Computed properties of Sc3Rh (Pnma)

The starting structure is a calculated one, made by putting other elements into a structure from the Materials Project or the Crystallography Open Database and relaxing it with the learned potential PET-OMat.

The geometry is from r2SCAN (our DFT code, 500 eV cutoff) under symmetry constraints. Single-point runs followed with the hybrid HSE06 (our DFT code). Values from PBEsol (our DFT code) and the machine-learned potential PET-OMat-S follow a separate relaxation.

Computing times, on virtual CPUs of a shared AMD EPYC server
Method | k-points | One run
r2SCAN (our DFT code) | 5×4×6 | 64 s on 2 CPUs
r2SCAN (VASP) | 5×4×6 | not given
PBEsol (our DFT code) | 5×4×6 | 75 s on 1 CPU
r2SCAN+D3(BJ) (our DFT code) | 5×4×6 | 72 s on 1 CPU
HSE06 (our DFT code) | 5×4×6 | 56 s on 12 CPUs
PET-OMat-S | n/a | under 1 s on 1 CPU
One run is the wall time to compute the 16-atom cell from scratch, at fixed geometry with those k-points, plus any analysis of its bands, orbitals and charges, which differs between methods.

HSE06 tends to make a metal's bands too wide and its moments too large, so a GGA is often nearer to measurement. The density of states is a broadened average over interpolated bands, and can be 20% or more from the value at the Fermi level itself.

{"space_group": "Pnma (No. 62)", "abc_angstrom": [6.638, 8.468, 6.069], "angles": [90, 90, 90], "sites": [["Sc", "4c", 0.0333, 0.25, 0.1038], ["Sc", "8d", 0.1809, 0.0562, 0.682], ["Rh", "4c", 0.0969, 0.75, 0.4739]]}

Property | Method and value
Formation energy (eV/atom) | r2SCAN gives −0.583, PBEsol gives −0.521, PET-OMat-S gives −0.521
Volume per atom (Å³) | r2SCAN gives 21.32, PBEsol gives 20.63, PET-OMat-S gives 21.56
Bulk modulus (GPa) | PBEsol gives 78, PET-OMat-S gives 71
Density of states within 0.4 eV of E_F (states/eV per atom) | r2SCAN gives 0.94, HSE06 gives 0.67, PBEsol gives 1.05
Shear modulus (GPa) | PBEsol gives 25, PET-OMat-S gives 23
Debye temperature from elasticity (K) | PBEsol gives 278, PET-OMat-S gives 271
Highest phonon at Γ (cm⁻¹) | PBEsol gives 271, PET-OMat-S gives 253

It has no band gap in r2SCAN, and the states at the Fermi level are mainly Sc d. It has none in HSE06 either.

At 0 K, PBEsol finds it unstable, with imaginary vibration at the zone centre (down to 31i cm⁻¹).